Relaxed structures: WVS2Se2

One point defect at a time was put into WVS2Se2: V-on-W antisite (site 2 of 2); S interstitial. The perfect cell has 24 atoms. Its lattice was held, and the atoms relaxed.

WVS2Se2 (Pm), spin-polarized, relaxed in r2SCAN+D3(BJ):
{"group": "Pm", "cell": {"a": 5.602, "b": 3.238, "c": 12.61, "beta": 90.01}, "sites": [["S", "1a", 0.3335, 0, 0.1276], ["S", "1a", 0.6668, 0, 0.874], ["S", "1b", 0.1667, 0.5, 0.6341], ["S", "1b", 0.8322, 0.5, 0.1274], ["Se", "1a", 0.3321, 0, 0.3701], ["Se", "1a", 0.6674, 0, 0.6187], ["Se", "1b", 0.1674, 0.5, 0.8894], ["Se", "1b", 0.8338, 0.5, 0.37], ["V", "1a", 0.6665, 0, 0.2405], ["V", "1b", 0.1661, 0.5, 0.2399], ["W", "1a", 0.3337, 0, 0.7542], ["W", "1b", 0.8337, 0.5, 0.7541]]}

WVS2Se2 (Pm), spin-polarized, relaxed in rVV10:
{"group": "Pm", "cell": {"a": 5.685, "b": 3.287, "c": 12.682, "beta": 90.02}, "sites": [["S", "1a", 0.3335, 0, 0.1268], ["S", "1a", 0.6668, 0, 0.8753], ["S", "1b", 0.1665, 0.5, 0.6334], ["S", "1b", 0.8323, 0.5, 0.1265], ["Se", "1a", 0.3322, 0, 0.3712], ["Se", "1a", 0.6673, 0, 0.6169], ["Se", "1b", 0.1675, 0.5, 0.8918], ["Se", "1b", 0.8339, 0.5, 0.371], ["V", "1a", 0.6665, 0, 0.2393], ["V", "1b", 0.1662, 0.5, 0.2389], ["W", "1a", 0.3336, 0, 0.7545], ["W", "1b", 0.8337, 0.5, 0.7544]]}

A neutral V-on-W antisite (site 2 of 2) in WVS2Se2 (Pm), 24-atom cell, spin-polarized, relaxed in r2SCAN+D3(BJ):
24
Lattice="-5.6015 3.2383 -0.0006 5.6015 3.2383 0.0006 -0.0011 3.2383 -12.6095" pbc="T T T"
Se 0.938 4.857 -11.212
Se 0.903 8.096 -11.181
S 3.753 6.448 -10.973
S -1.848 6.505 -10.974
W -0.934 4.857 -9.506
W -3.732 6.475 -9.51
W 1.87 6.478 -9.51
V -0.933 8.096 -9.503
S -4.699 4.857 -8.036
S 0.932 4.857 -8.003
Se -1.85 3.212 -7.829
Se -1.85 6.503 -7.829
Se 1.86 3.237 -4.672
Se -0.933 4.857 -4.674
Se 4.671 4.857 -4.668
Se 1.86 6.478 -4.672
V 0.93 1.619 -3.025
V -1.868 3.239 -3.036
V 3.733 3.238 -3.035
V 0.929 4.857 -3.029
S -0.942 1.619 -1.607
S -3.733 3.237 -1.611
S 1.868 3.24 -1.61
S -0.941 4.857 -1.61

A neutral V-on-W antisite (site 2 of 2) in WVS2Se2 (Pm), 24-atom cell, spin-polarized, relaxed in rVV10:
24
Lattice="-5.6852 3.287 -0.001 5.6852 3.287 0.001 -0.002 3.287 -12.6817" pbc="T T T"
Se 0.952 4.93 -11.305
Se 0.915 8.217 -11.276
S 3.809 6.544 -11.052
S -1.877 6.604 -11.053
W -0.951 4.93 -9.565
W -3.788 6.571 -9.568
W 1.897 6.577 -9.567
V -0.948 8.217 -9.561
S -4.772 4.93 -8.074
S 0.945 4.93 -8.041
Se -1.878 3.259 -7.851
Se -1.878 6.602 -7.851
Se 1.888 3.286 -4.712
Se -0.946 4.93 -4.712
Se 4.741 4.93 -4.706
Se 1.888 6.575 -4.712
V 0.945 1.643 -3.03
V -1.897 3.287 -3.039
V 3.789 3.287 -3.038
V 0.944 4.93 -3.033
S -0.955 1.643 -1.605
S -3.789 3.285 -1.61
S 1.896 3.289 -1.609
S -0.954 4.93 -1.609

A neutral S interstitial in WVS2Se2 (Pm), 24-atom cell, spin-polarized, relaxed in r2SCAN+D3(BJ):
25
Lattice="-5.6015 3.2383 -0.0006 5.6015 3.2383 0.0006 -0.0011 3.2383 -12.6095" pbc="T T T"
Se 1.001 4.765 -11.343
Se 0.998 8.011 -11.341
S -1.803 6.392 -11.161
S 3.805 6.374 -11.169
W -0.887 4.76 -9.671
W -3.656 6.378 -9.656
W 1.953 6.397 -9.67
W -0.867 8.004 -9.646
S 0.98 4.8 -8.23
S 1.003 7.983 -8.158
Se -1.796 3.146 -7.925
Se -1.771 6.374 -7.95
Se 1.519 3.59 -5.997
Se -1.008 4.848 -4.406
Se 4.61 4.807 -4.41
Se 1.786 6.46 -4.409
S 1.8 3.191 -3.963
V -1.928 3.208 -2.825
V 0.845 1.536 -2.71
V 3.722 3.203 -2.711
V 0.847 4.863 -2.706
S -3.752 3.196 -1.352
S -1.008 1.602 -1.341
S 1.817 3.194 -1.317
S -1.009 4.795 -1.338

A neutral S interstitial in WVS2Se2 (Pm), 24-atom cell, spin-polarized, relaxed in rVV10:
25
Lattice="-5.6852 3.287 -0.001 5.6852 3.287 0.001 -0.002 3.287 -12.6817" pbc="T T T"
Se 1.022 4.866 -11.415
Se 1.023 8.163 -11.413
S -1.827 6.516 -11.219
S 3.869 6.504 -11.235
W -0.893 4.861 -9.705
W -3.708 6.51 -9.686
W 1.991 6.519 -9.709
W -0.878 8.158 -9.69
S -4.67 4.836 -8.189
S 0.998 4.914 -8.231
Se -1.78 6.505 -7.953
Se -1.818 3.223 -7.925
Se 1.579 3.442 -6.017
Se -1.028 4.902 -4.491
Se 4.669 4.858 -4.488
Se 1.806 6.532 -4.498
S 1.817 3.225 -3.914
V -1.967 3.24 -2.876
V 0.812 1.488 -2.731
V 3.834 3.239 -2.729
V 0.818 4.977 -2.733
S -1.042 1.631 -1.356
S -3.808 3.234 -1.377
S 1.832 3.234 -1.352
S -1.039 4.842 -1.36
